Relaxed structures: MgAuBiTe3

In MgAuBiTe3, one Mg atom in 4 was replaced by Na or Cd. All runs used one cell of 24 atoms, in which the atoms and the lattice relaxed.

MgAuBiTe3 (P21/m), relaxed in r2SCAN:
{"group": "P2_1/m", "cell": {"a": 8.683, "b": 4.426, "c": 9.603, "beta": 100.75}, "sites": [["Au", "2e", 0.0972, 0.25, 0.5092], ["Bi", "2e", 0.1639, 0.25, 0.1799], ["Mg", "2e", 0.3438, 0.75, 0.8366], ["Te", "2e", 0.1022, 0.25, 0.859], ["Te", "2e", 0.2757, 0.75, 0.5369], ["Te", "2e", 0.4106, 0.75, 0.1416]]}

MgAuBiTe3 (P21/m), relaxed in HSE06:
{"group": "P2_1/m", "cell": {"a": 8.735, "b": 4.469, "c": 9.591, "beta": 103.03}, "sites": [["Au", "2e", 0.0965, 0.25, 0.5087], ["Bi", "2e", 0.194, 0.25, 0.1741], ["Mg", "2e", 0.3041, 0.75, 0.8268], ["Te", "2e", 0.0899, 0.25, 0.8601], ["Te", "2e", 0.27, 0.75, 0.5296], ["Te", "2e", 0.4195, 0.75, 0.1325]]}

Na substituting for Mg in MgAuBiTe3 (P21/m), 1 in 4, relaxed in r2SCAN:
24
Lattice="0 -8.8269 0 8.88 -4.4134 -0.1384 -1.9113 4.4134 9.5921" pbc="T T T"
Te 7.734 -12.052 1.171
Te 3.37 -7.792 1.204
Te 7.734 -7.809 1.171
Te 3.37 -3.242 1.204
Mg 5.555 -9.93 1.489
Bi 1.27 -1.103 1.515
Bi 1.082 -5.517 1.596
Na 5.547 -5.517 1.753
Te 5.655 -9.93 4.348
Au 7.29 -7.866 4.549
Au 7.29 -3.167 4.549
Au 0.229 -5.517 4.765
Te 5.881 -5.517 4.779
Au -0.169 -1.103 4.894
Te 1.519 -3.216 5.107
Te 1.519 1.009 5.107
Bi 5.566 -7.703 7.801
Bi 5.566 -3.33 7.801
Mg 1.142 -3.293 7.932
Mg 1.142 1.087 7.932
Te 3.462 -5.517 8.192
Te -0.802 -1.103 8.243
Te 3.526 -1.103 8.173
Te -0.853 3.31 8.17

Na substituting for Mg in MgAuBiTe3 (P21/m), 1 in 4, relaxed in PBEsol:
24
Lattice="0 -8.7419 0 8.6575 -4.371 0.0237 -1.6919 4.371 9.3563" pbc="T T T"
Te 7.423 -11.944 1.291
Te 3.186 -7.727 1.285
Te 7.423 -7.725 1.291
Te 3.186 -3.2 1.285
Mg 5.298 -9.835 1.6
Bi 0.969 -5.464 1.622
Bi 1.037 -1.093 1.588
Na 5.259 -5.464 1.894
Te 5.658 -9.835 4.462
Au 7.304 -7.773 4.523
Au 7.304 -3.154 4.523
Au 0.421 -5.464 4.627
Au 0.11 -1.093 4.698
Te 5.908 -5.464 4.843
Te 1.752 -7.725 4.982
Te 1.752 -3.203 4.982
Bi 5.623 -7.641 7.663
Bi 5.623 -3.287 7.663
Mg 1.351 -3.257 7.789
Mg 1.351 1.071 7.789
Te -0.659 -1.093 8.009
Te -0.701 3.278 7.961
Te 3.484 -5.464 8.076
Te 3.527 -1.093 8.113

Na substituting for Mg in MgAuBiTe3 (P21/m), 1 in 4, relaxed in HSE06:
24
Lattice="0 -8.8449 0 8.9153 -4.4225 -0.2853 -2.0765 4.4225 9.6569" pbc="T T T"
Te 7.882 -12.066 1.048
Te 3.464 -7.795 1.047
Te 7.882 -7.835 1.048
Te 3.464 -3.261 1.047
Mg 5.755 -9.951 1.416
Bi 1.442 -1.106 1.446
Bi 1.225 -5.528 1.515
Na 5.723 -5.528 1.708
Te 5.56 -9.951 4.239
Au 7.133 -7.853 4.488
Au 7.133 -3.203 4.488
Te 5.736 -5.528 4.741
Au 0.011 -5.528 4.82
Au -0.332 -1.106 4.968
Te 1.319 -3.235 5.087
Te 1.319 1.024 5.087
Bi 5.393 -7.716 7.795
Bi 5.393 -3.34 7.795
Mg 0.908 -3.305 7.88
Mg 0.908 1.094 7.88
Te 3.348 -5.528 8.216
Te 3.41 -1.106 8.201
Te -1.025 3.317 8.222
Te -0.986 -1.106 8.278

Cd substituting for Mg in MgAuBiTe3 (P21/m), 1 in 4, relaxed in r2SCAN:
24
Lattice="0 -8.9208 0 8.7564 -4.4604 -0.0752 -1.8167 4.4604 9.405" pbc="T T T"
Te 7.649 -12.184 1.285
Te 3.334 -7.859 1.283
Te 7.649 -7.887 1.285
Te 3.334 -3.292 1.283
Mg 5.48 -10.036 1.44
Cd 5.499 -5.575 1.506
Bi 1.096 -5.575 1.695
Bi 1.216 -1.115 1.658
Te 5.59 -5.575 4.311
Te 5.362 -1.115 4.297
Au 7.01 -7.992 4.571
Au 7.01 -3.159 4.571
Au 0.145 -5.575 4.769
Au -0.409 -1.115 4.832
Te 1.347 -3.213 5.007
Te 1.347 0.983 5.007
Bi 5.854 -7.782 7.675
Bi 5.854 -3.369 7.675
Mg 1.523 -3.364 7.825
Mg 1.523 1.134 7.825
Te 3.599 -5.575 7.948
Te 3.621 -1.115 8.049
Te -0.665 -1.115 8.077
Te -0.692 3.345 8.084

Cd substituting for Mg in MgAuBiTe3 (P21/m), 1 in 4, relaxed in PBEsol:
24
Lattice="0 -8.8388 0 8.5623 -4.4194 0.0527 -1.6409 4.4194 9.189" pbc="T T T"
Te 7.438 -12.093 1.4
Te 3.256 -7.779 1.367
Te 7.438 -7.794 1.4
Te 3.256 -3.269 1.367
Mg 5.313 -9.944 1.463
Cd 5.293 -5.524 1.514
Bi 1.036 -5.524 1.724
Bi 1.076 -1.105 1.737
Te 5.516 -5.524 4.317
Te 5.273 -1.105 4.316
Au 6.911 -7.887 4.565
Au 6.911 -3.162 4.565
Au 0.16 -5.524 4.709
Au -0.245 -1.105 4.712
Te 1.458 -3.215 4.896
Te 1.458 1.005 4.896
Bi 5.911 -7.722 7.541
Bi 5.911 -3.327 7.541
Mg 1.636 -3.332 7.714
Mg 1.636 1.123 7.714
Te 3.679 -5.524 7.783
Te -0.466 -1.105 7.885
Te 3.694 -1.105 7.864
Te -0.491 3.315 7.911

Cd substituting for Mg in MgAuBiTe3 (P21/m), 1 in 4, relaxed in HSE06:
24
Lattice="0 -8.9595 0 8.8152 -4.4798 -0.1934 -1.9561 4.4798 9.3816" pbc="T T T"
Te 7.71 -12.239 1.12
Te 7.71 -7.92 1.12
Te 3.341 -7.917 1.19
Te 3.341 -3.283 1.19
Mg 5.435 -10.079 1.456
Bi 1.034 -5.6 1.555
Cd 5.3 -5.6 1.608
Bi 1.177 -1.12 1.568
Te 5.638 -10.079 4.282
Te 5.855 -5.6 4.34
Au 7.289 -8.02 4.371
Au 7.289 -3.179 4.371
Au 0.355 -5.6 4.693
Au -0.173 -1.12 4.715
Te 1.513 -3.241 5
Te 1.513 1.001 5
Bi 5.467 -7.822 7.562
Bi 5.467 -3.378 7.562
Mg 0.994 -3.377 7.746
Mg 0.994 1.137 7.746
Te 3.438 -5.6 7.956
Te -0.903 -1.12 7.979
Te -0.941 3.36 8.017
Te 3.467 -1.12 8.111
